Relaxed structures: SnO2

Biaxial strain was applied to SnO2 in the (100) plane. Positive strain is tensile. The atoms and the rest of the lattice relaxed, so that the only stress is the imposed one.

SnO2 (P42/mnm), relaxed in PBEsol+D3(BJ)-ATM+SOC (our DFT code):
{"group": "P4_2/mnm", "cell": {"a": 4.747, "c": 3.204}, "sites": [["O", "4f", 0.1939, 0.8061, 0.5], ["Sn", "2a", 0, 0, 0]]}

SnO2 (P42/mnm), relaxed in OFR2 (VASP):
{"group": "P4_2/mnm", "cell": {"a": 4.768, "c": 3.215}, "sites": [["O", "4f", 0.1939, 0.8061, 0.5], ["Sn", "2a", 0, 0, 0]]}

SnO2 (P42/mnm), -0.75% biaxial strain in the (100) plane, relaxed in r2SCAN (our DFT code):
{"group": "Pnnm", "cell": {"a": 4.724, "b": 4.806, "c": 3.177}, "sites": [["O", "4g", 0.1971, 0.8083, 0.5], ["Sn", "2a", 0, 0, 0]]}

SnO2 (P42/mnm), -0.75% biaxial strain in the (100) plane, relaxed in PBEsol+D3(BJ)-ATM+SOC (our DFT code):
{"group": "Pnnm", "cell": {"a": 4.712, "b": 4.796, "c": 3.18}, "sites": [["O", "4g", 0.1981, 0.8095, 0.5], ["Sn", "2a", 0, 0, 0]]}

SnO2 (P42/mnm), -0.75% biaxial strain in the (100) plane, relaxed in OFR2 (VASP):
{"group": "Pnnm", "cell": {"a": 4.732, "b": 4.816, "c": 3.191}, "sites": [["O", "4g", 0.198, 0.8095, 0.5], ["Sn", "2a", 0, 0, 0]]}

SnO2 (P42/mnm), -0.75% biaxial strain in the (100) plane, relaxed in HISS (our DFT code):
{"group": "Pnnm", "cell": {"a": 4.685, "b": 4.765, "c": 3.143}, "sites": [["O", "4g", 0.1967, 0.8076, 0.5], ["Sn", "2a", 0, 0, 0]]}

SnO2 (P42/mnm), +0.75% biaxial strain in the (100) plane, relaxed in HSE06 (our DFT code):
{"group": "Pnnm", "cell": {"a": 4.71, "b": 4.791, "c": 3.212}, "sites": [["O", "4g", 0.1954, 0.8082, 0.5], ["Sn", "2a", 0, 0, 0]]}

SnO2 (P42/mnm), +0.75% biaxial strain in the (100) plane, relaxed in r2SCAN (our DFT code):
{"group": "Pnnm", "cell": {"a": 4.714, "b": 4.796, "c": 3.225}, "sites": [["O", "4g", 0.1958, 0.8082, 0.5], ["Sn", "2a", 0, 0, 0]]}

SnO2 (P42/mnm), +0.75% biaxial strain in the (100) plane, relaxed in PBEsol+D3(BJ)-ATM+SOC (our DFT code):
{"group": "Pnnm", "cell": {"a": 4.699, "b": 4.783, "c": 3.228}, "sites": [["O", "4g", 0.1963, 0.8091, 0.5], ["Sn", "2a", 0, 0, 0]]}

SnO2 (P42/mnm), +0.75% biaxial strain in the (100) plane, relaxed in OFR2 (VASP):
{"group": "Pnnm", "cell": {"a": 4.72, "b": 4.803, "c": 3.239}, "sites": [["O", "4g", 0.1963, 0.809, 0.5], ["Sn", "2a", 0, 0, 0]]}

SnO2 (P42/mnm), +0.75% biaxial strain in the (100) plane, relaxed in HISS (our DFT code):
{"group": "Pnnm", "cell": {"a": 4.676, "b": 4.756, "c": 3.191}, "sites": [["O", "4g", 0.1957, 0.8078, 0.5], ["Sn", "2a", 0, 0, 0]]}

SnO2 (P42/mnm), +1.5% biaxial strain in the (100) plane, relaxed in PBEsol+D3(BJ)-ATM+SOC (our DFT code):
{"group": "Pnnm", "cell": {"a": 4.652, "b": 4.818, "c": 3.252}, "sites": [["O", "4g", 0.1978, 0.811, 0.5], ["Sn", "2a", 0, 0, 0]]}

SnO2 (P42/mnm), +1.5% biaxial strain in the (100) plane, relaxed in OFR2 (VASP):
{"group": "Pnnm", "cell": {"a": 4.675, "b": 4.839, "c": 3.263}, "sites": [["O", "4g", 0.1975, 0.8106, 0.5], ["Sn", "2a", 0, 0, 0]]}

SnO2 (P42/mnm), +1.5% biaxial strain in the (100) plane, relaxed in HISS (our DFT code):
{"group": "Pnnm", "cell": {"a": 4.632, "b": 4.791, "c": 3.215}, "sites": [["O", "4g", 0.1967, 0.8092, 0.5], ["Sn", "2a", 0, 0, 0]]}

SnO2 (P42/mnm), +1.5% biaxial strain in the (100) plane, other dimensions held, relaxed in HSE06 (our DFT code):
{"group": "Pnnm", "cell": {"a": 4.755, "b": 4.827, "c": 3.236}, "sites": [["O", "4g", 0.1941, 0.808, 0.5], ["Sn", "2a", 0, 0, 0]]}

SnO2 (P42/mnm), +1.5% biaxial strain in the (100) plane, other dimensions held, relaxed in r2SCAN (our DFT code):
{"group": "Pnnm", "cell": {"a": 4.76, "b": 4.831, "c": 3.249}, "sites": [["O", "4g", 0.1944, 0.8078, 0.5], ["Sn", "2a", 0, 0, 0]]}

SnO2 (P42/mnm), +1.5% biaxial strain in the (100) plane, other dimensions held, relaxed in PBEsol+D3(BJ)-ATM+SOC (our DFT code):
{"group": "Pnnm", "cell": {"a": 4.747, "b": 4.818, "c": 3.252}, "sites": [["O", "4g", 0.1947, 0.8084, 0.5], ["Sn", "2a", 0, 0, 0]]}

SnO2 (P42/mnm), +1.5% biaxial strain in the (100) plane, other dimensions held, relaxed in OFR2 (VASP):
{"group": "Pnnm", "cell": {"a": 4.767, "b": 4.839, "c": 3.263}, "sites": [["O", "4g", 0.1948, 0.8086, 0.5], ["Sn", "2a", 0, 0, 0]]}

SnO2 (P42/mnm), +1.5% biaxial strain in the (100) plane, other dimensions held, relaxed in HISS (our DFT code):
{"group": "Pnnm", "cell": {"a": 4.721, "b": 4.791, "c": 3.215}, "sites": [["O", "4g", 0.1941, 0.8073, 0.5], ["Sn", "2a", 0, 0, 0]]}
